Relaxed structures: Y3Cu4Si2

One point defect at a time was put into Y3Cu4Si2: Cu vacancy (next to 1 Cu and 2 Si); Y vacancy (site 1 of 2); Y vacancy (site 2 of 2). The perfect cell has 27 atoms. Its lattice was held, and the atoms relaxed.

A neutral Cu vacancy (next to 1 Cu and 2 Si) in Y3Cu4Si2 (C2/m), 27-atom cell, relaxed in r2SCAN:
26
Lattice="-5.1867 -6.186 -0.0394 -5.1867 6.186 -0.0394 2.5679 0 -7.7483" pbc="T T T"
Y -2.632 -2.047 -7.782
Y -2.632 2.047 -7.782
Y -7.838 0 -7.724
Cu -5.698 -2.075 -7.373
Cu -5.698 2.075 -7.373
Cu -0.538 0 -7.343
Si -2.176 -4.078 -5.624
Si -2.183 0 -5.616
Si -2.176 4.078 -5.624
Y -5.179 -4.13 -5.232
Y -5.252 0 -5.191
Y -5.179 4.13 -5.232
Cu -3.033 -2.044 -4.802
Cu -3.033 2.044 -4.802
Cu -4.786 -2.055 -3.048
Cu -4.786 2.055 -3.048
Cu 0.381 0 -2.865
Y -2.583 -4.111 -2.647
Y -2.612 0 -2.638
Y -2.583 4.111 -2.647
Si -5.57 -4.12 -2.193
Si -5.602 0 -2.19
Si -5.57 4.12 -2.193
Cu -7.355 0 -0.559
Cu -2.104 -2.049 -0.493
Cu -2.104 2.049 -0.493

A neutral Cu vacancy (next to 1 Cu and 2 Si) in Y3Cu4Si2 (C2/m), 27-atom cell, relaxed in PBEsol:
26
Lattice="-5.1205 -6.1606 -0.0009 -5.1205 6.1606 -0.0009 2.592 0 -7.6624" pbc="T T T"
Y -2.55 -2.047 -7.651
Y -2.55 2.047 -7.651
Y 2.553 0 -7.566
Cu -0.507 0 -7.269
Cu -5.589 -2.065 -7.244
Cu -5.589 2.065 -7.244
Si -2.096 -4.072 -5.514
Si -2.111 0 -5.516
Si -2.096 4.072 -5.514
Y -5.063 -4.121 -5.135
Y -5.132 0 -5.091
Y -5.063 4.121 -5.135
Cu -2.942 -2.04 -4.697
Cu -2.942 2.04 -4.697
Cu -4.716 -2.048 -2.985
Cu -4.716 2.048 -2.985
Cu 0.4 0 -2.868
Y -2.535 -4.101 -2.581
Y -2.557 0 -2.573
Y -2.535 4.101 -2.581
Si -5.483 -4.104 -2.122
Si -5.496 0 -2.104
Si -5.483 4.104 -2.122
Cu -2.077 -2.042 -0.469
Cu -7.252 0 -0.489
Cu -2.077 2.042 -0.469

A neutral Y vacancy (site 1 of 2) in Y3Cu4Si2 (C2/m), 27-atom cell, relaxed in r2SCAN:
{"group": "C2/m", "cell": {"a": 10.374, "b": 12.372, "c": 8.163, "beta": 107.9}, "sites": [["Cu", "4i", 0.0491, 0, 0.3729], ["Cu", "4i", 0.2229, 0.5, 0.0685], ["Cu", "8j", 0.057, 0.3338, 0.3867], ["Cu", "8j", 0.2061, 0.1645, 0.0491], ["Si", "4i", 0.1107, 0.5, 0.2868], ["Si", "8j", 0.0999, 0.167, 0.2706], ["Y", "4g", 0, 0.3393, 0], ["Y", "4i", 0.1729, 0.5, 0.6755], ["Y", "8j", 0.1678, 0.1694, 0.6609]]}

A neutral Y vacancy (site 1 of 2) in Y3Cu4Si2 (C2/m), 27-atom cell, relaxed in PBEsol:
{"group": "C2/m", "cell": {"a": 10.241, "b": 12.321, "c": 8.089, "beta": 108.68}, "sites": [["Cu", "4i", 0.0312, 0, 0.3561], ["Cu", "4i", 0.2457, 0.5, 0.0949], ["Cu", "8j", 0.05, 0.3339, 0.3822], ["Cu", "8j", 0.1753, 0.1651, 0.0155], ["Si", "4i", 0.1162, 0.5, 0.3019], ["Si", "8j", 0.0742, 0.1672, 0.2439], ["Y", "4g", 0, 0.3532, 0], ["Y", "4i", 0.186, 0.5, 0.6938], ["Y", "8j", 0.1735, 0.1741, 0.6484]]}

A neutral Y vacancy (site 2 of 2) in Y3Cu4Si2 (C2/m), 27-atom cell, relaxed in r2SCAN:
26
Lattice="-5.1867 -6.186 -0.0394 -5.1867 6.186 -0.0394 2.5679 0 -7.7483" pbc="T T T"
Y -7.748 0 -7.801
Cu -0.498 0 -7.324
Cu -5.605 -2.019 -7.213
Cu -5.605 2.019 -7.213
Si -2.276 0 -5.664
Si -2.259 -4.112 -5.64
Si -2.259 4.112 -5.64
Y -0.041 -2.007 -5.144
Y -0.041 2.007 -5.144
Cu -3.1 -2.053 -4.879
Cu -3.1 2.053 -4.879
Cu -8.05 0 -4.75
Cu -4.864 -2.055 -3.094
Cu -4.864 2.055 -3.094
Cu 0.411 0 -2.969
Y -2.674 0 -2.699
Y -2.655 -4.086 -2.579
Y -2.655 4.086 -2.579
Si -5.655 0 -2.303
Si -5.644 -4.139 -2.23
Si -5.644 4.139 -2.23
Cu -7.22 0 -0.478
Cu -2.032 -2.073 -0.391
Cu -2.032 2.073 -0.391
Y -5.093 -2.079 -0.1
Y -5.093 2.079 -0.1

A neutral Y vacancy (site 2 of 2) in Y3Cu4Si2 (C2/m), 27-atom cell, relaxed in PBEsol:
26
Lattice="-5.1205 -6.1606 -0.0009 -5.1205 6.1606 -0.0009 2.592 0 -7.6624" pbc="T T T"
Y -7.442 0 -7.503
Cu -0.567 0 -7.302
Cu -5.239 -2.034 -6.863
Cu -5.239 2.034 -6.863
Si -2.541 0 -5.824
Si -1.943 -4.091 -5.33
Si -1.943 4.091 -5.33
Y 0.059 -1.827 -5.13
Y 0.059 1.827 -5.13
Cu -3.14 -2.084 -4.926
Cu -3.14 2.084 -4.926
Cu -7.547 0 -4.29
Cu -5.091 -2.039 -3.328
Cu -5.091 2.039 -3.328
Cu 0.448 0 -2.916
Y -2.774 0 -2.765
Y -2.727 -3.974 -2.402
Y -2.727 3.974 -2.402
Si -5.786 0 -2.314
Si -5.646 -4.185 -2.221
Si -5.646 4.185 -2.221
Cu -1.994 -1.985 -0.385
Cu -1.994 1.985 -0.385
Cu -6.819 0 -0.15
Y -4.947 -2.221 -0.143
Y -4.947 2.221 -0.143
